Relaxed structures: Mn2HfTiO6

Biaxial strain was applied to Mn2HfTiO6 in the (0001) plane. Positive strain is tensile. The atoms and the rest of the lattice relaxed, so that the only stress is the imposed one.

Mn2HfTiO6 (R3), -1% biaxial strain in the (0001) plane, spin-polarized, relaxed in LDA (VASP):
{"group": "R3", "cell": {"a": 5.075, "c": 14.101}, "sites": [["Hf", "3a", 0, 0, 0.4941], ["Mn", "3a", 0, 0, 0.2868], ["Mn", "3a", 0, 0, 0.7873], ["O", "9b", 0.0295, 0.3423, 0.0604], ["O", "9b", 0.0399, 0.6766, 0.5632], ["Ti", "3a", 0, 0, 0.9939]]}

Mn2HfTiO6 (R3), -0.5% biaxial strain in the (0001) plane, spin-polarized, relaxed in LDA (VASP):
{"group": "R3", "cell": {"a": 5.101, "c": 14.03}, "sites": [["Hf", "3a", 0, 0, 0.5056], ["Mn", "3a", 0, 0, 0.2134], ["Mn", "3a", 0, 0, 0.7142], ["O", "9b", 0.0088, 0.3641, 0.2728], ["O", "9b", 0.0112, 0.7077, 0.1033], ["Ti", "3a", 0, 0, 0.0057]]}

Mn2HfTiO6 (R3), +0.5% biaxial strain in the (0001) plane, spin-polarized, relaxed in LDA (VASP):
{"group": "R3", "cell": {"a": 5.152, "c": 13.888}, "sites": [["Hf", "3a", 0, 0, 0.4951], ["Mn", "3a", 0, 0, 0.2837], ["Mn", "3a", 0, 0, 0.7853], ["O", "9b", 0.033, 0.3417, 0.0609], ["O", "9b", 0.0432, 0.68, 0.5636], ["Ti", "3a", 0, 0, 0.9951]]}

Mn2HfTiO6 (R3), +1% biaxial strain in the (0001) plane, spin-polarized, relaxed in LDA (VASP):
{"group": "R3", "cell": {"a": 5.177, "c": 13.816}, "sites": [["Hf", "3a", 0, 0, 0.4954], ["Mn", "3a", 0, 0, 0.2826], ["Mn", "3a", 0, 0, 0.7847], ["O", "9b", 0.0341, 0.3415, 0.0611], ["O", "9b", 0.0441, 0.681, 0.5637], ["Ti", "3a", 0, 0, 0.9955]]}

Mn2HfTiO6 (R3), +1% biaxial strain in the (0001) plane, other dimensions held, spin-polarized, relaxed in LDA (VASP):
{"group": "R3", "cell": {"a": 5.177, "c": 13.959}, "sites": [["Hf", "3a", 0, 0, 0.495], ["Mn", "3a", 0, 0, 0.283], ["Mn", "3a", 0, 0, 0.7851], ["O", "9b", 0.0344, 0.3409, 0.0611], ["O", "9b", 0.0443, 0.682, 0.5637], ["Ti", "3a", 0, 0, 0.9953]]}
